Relaxed structures: BiOF

Shear strain was applied to BiOF between [1-100] and [0001]. The strain is the decrease of the right angle between them, in hundredths of a radian. Only the atoms relaxed in the strained cells.

BiOF (R-3m), relaxed in HSE06+D3 (VASP):
{"group": "R-3m", "cell": {"a": 3.968, "c": 20.243}, "sites": [["Bi", "6c", 0, 0, 0.2382], ["F", "6c", 0, 0, 0.3802], ["O", "6c", 0, 0, 0.129]]}

BiOF (R-3m), relaxed in r2SCAN+D3(BJ) (our DFT code):
{"group": "R-3m", "cell": {"a": 3.972, "c": 20.123}, "sites": [["Bi", "6c", 0, 0, 0.2391], ["F", "6c", 0, 0, 0.3786], ["O", "6c", 0, 0, 0.1283]]}

BiOF (R-3m), relaxed in r2SCAN+D4 (our DFT code):
{"group": "R-3m", "cell": {"a": 3.974, "c": 20.151}, "sites": [["Bi", "6c", 0, 0, 0.239], ["F", "6c", 0, 0, 0.3789], ["O", "6c", 0, 0, 0.1284]]}

BiOF (R-3m), relaxed in PBEsol+D3 (SIESTA):
{"group": "R-3m", "cell": {"a": 3.983, "c": 20.054}, "sites": [["Bi", "6c", 0, 0, 0.241], ["F", "6c", 0, 0, 0.3751], ["O", "6c", 0, 0, 0.1264]]}

BiOF (R-3m), +1.5% shear strain between [1-100] and [0001], relaxed in HSE06+D3 (VASP):
{"group": "C2/m", "cell": {"a": 6.873, "b": 3.968, "c": 7.097, "beta": 107.97}, "sites": [["Bi", "4i", 0.2356, 0, 0.7146], ["F", "4i", 0.1166, 0.5, 0.859], ["O", "4i", 0.13, 0, 0.3872]]}

BiOF (R-3m), +1.5% shear strain between [1-100] and [0001], relaxed in rVV10 (our DFT code):
{"group": "C2/m", "cell": {"a": 6.969, "b": 4.024, "c": 7.131, "beta": 108.15}, "sites": [["Bi", "4i", 0.2378, 0, 0.7202], ["F", "4i", 0.1213, 0.5, 0.8717], ["O", "4i", 0.128, 0, 0.3816]]}

BiOF (R-3m), +1.5% shear strain between [1-100] and [0001], relaxed in r2SCAN+D3(BJ) (our DFT code):
{"group": "C2/m", "cell": {"a": 6.88, "b": 3.972, "c": 7.057, "beta": 108.1}, "sites": [["Bi", "4i", 0.2366, 0, 0.7172], ["F", "4i", 0.1183, 0.5, 0.8639], ["O", "4i", 0.1292, 0, 0.3849]]}

BiOF (R-3m), +1.5% shear strain between [1-100] and [0001], relaxed in r2SCAN+D4 (our DFT code):
{"group": "C2/m", "cell": {"a": 6.884, "b": 3.974, "c": 7.065, "beta": 108.09}, "sites": [["Bi", "4i", 0.2365, 0, 0.7169], ["F", "4i", 0.118, 0.5, 0.8632], ["O", "4i", 0.1293, 0, 0.3852]]}

BiOF (R-3m), +1.5% shear strain between [1-100] and [0001], relaxed in PBEsol+D3 (SIESTA):
{"group": "C2/m", "cell": {"a": 6.899, "b": 3.983, "c": 7.036, "beta": 108.22}, "sites": [["Bi", "4i", 0.2391, 0, 0.723], ["F", "4i", 0.1222, 0.5, 0.8747], ["O", "4i", 0.1271, 0, 0.3791]]}

BiOF (R-3m), +3% shear strain between [1-100] and [0001], relaxed in HSE06+D3 (VASP):
{"group": "C2/m", "cell": {"a": 6.874, "b": 3.968, "c": 7.065, "beta": 107.2}, "sites": [["Bi", "4i", 0.2331, 0, 0.7146], ["F", "4i", 0.1136, 0.5, 0.8587], ["O", "4i", 0.1309, 0, 0.3873]]}

BiOF (R-3m), +3% shear strain between [1-100] and [0001], relaxed in rVV10 (our DFT code):
{"group": "C2/m", "cell": {"a": 6.97, "b": 4.024, "c": 7.098, "beta": 107.38}, "sites": [["Bi", "4i", 0.2354, 0, 0.7202], ["F", "4i", 0.1187, 0.5, 0.8714], ["O", "4i", 0.1288, 0, 0.3819]]}

BiOF (R-3m), +3% shear strain between [1-100] and [0001], relaxed in r2SCAN+D3(BJ) (our DFT code):
{"group": "C2/m", "cell": {"a": 6.88, "b": 3.972, "c": 7.024, "beta": 107.33}, "sites": [["Bi", "4i", 0.2341, 0, 0.7171], ["F", "4i", 0.1152, 0.5, 0.8634], ["O", "4i", 0.1302, 0, 0.385]]}

BiOF (R-3m), +3% shear strain between [1-100] and [0001], relaxed in r2SCAN+D4 (our DFT code):
{"group": "C2/m", "cell": {"a": 6.885, "b": 3.974, "c": 7.033, "beta": 107.32}, "sites": [["Bi", "4i", 0.2339, 0, 0.7168], ["F", "4i", 0.1151, 0.5, 0.8628], ["O", "4i", 0.1302, 0, 0.3852]]}

BiOF (R-3m), +3% shear strain between [1-100] and [0001], relaxed in PBEsol+D3 (SIESTA):
{"group": "C2/m", "cell": {"a": 6.9, "b": 3.983, "c": 7.004, "beta": 107.44}, "sites": [["Bi", "4i", 0.2371, 0, 0.7229], ["F", "4i", 0.1196, 0.5, 0.8744], ["O", "4i", 0.1278, 0, 0.3792]]}

BiOF (R-3m), +4.5% shear strain between [1-100] and [0001], relaxed in HSE06+D3 (VASP):
{"group": "C2/m", "cell": {"a": 6.875, "b": 3.968, "c": 7.033, "beta": 106.42}, "sites": [["Bi", "4i", 0.2302, 0, 0.7145], ["F", "4i", 0.1107, 0.5, 0.8581], ["O", "4i", 0.1317, 0, 0.3874]]}

BiOF (R-3m), +4.5% shear strain between [1-100] and [0001], relaxed in rVV10 (our DFT code):
{"group": "C2/m", "cell": {"a": 6.971, "b": 4.024, "c": 7.066, "beta": 106.6}, "sites": [["Bi", "4i", 0.233, 0, 0.7201], ["F", "4i", 0.1163, 0.5, 0.8709], ["O", "4i", 0.1296, 0, 0.3819]]}

BiOF (R-3m), +4.5% shear strain between [1-100] and [0001], relaxed in r2SCAN+D3(BJ) (our DFT code):
{"group": "C2/m", "cell": {"a": 6.881, "b": 3.972, "c": 6.992, "beta": 106.55}, "sites": [["Bi", "4i", 0.2314, 0, 0.7171], ["F", "4i", 0.1123, 0.5, 0.8628], ["O", "4i", 0.131, 0, 0.3851]]}

BiOF (R-3m), +4.5% shear strain between [1-100] and [0001], relaxed in r2SCAN+D4 (our DFT code):
{"group": "C2/m", "cell": {"a": 6.885, "b": 3.974, "c": 7.001, "beta": 106.54}, "sites": [["Bi", "4i", 0.2312, 0, 0.7167], ["F", "4i", 0.1121, 0.5, 0.8622], ["O", "4i", 0.131, 0, 0.3854]]}

BiOF (R-3m), +4.5% shear strain between [1-100] and [0001], relaxed in PBEsol+D3 (SIESTA):
{"group": "C2/m", "cell": {"a": 6.901, "b": 3.983, "c": 6.972, "beta": 106.67}, "sites": [["Bi", "4i", 0.235, 0, 0.7229], ["F", "4i", 0.1174, 0.5, 0.8743], ["O", "4i", 0.1284, 0, 0.3792]]}
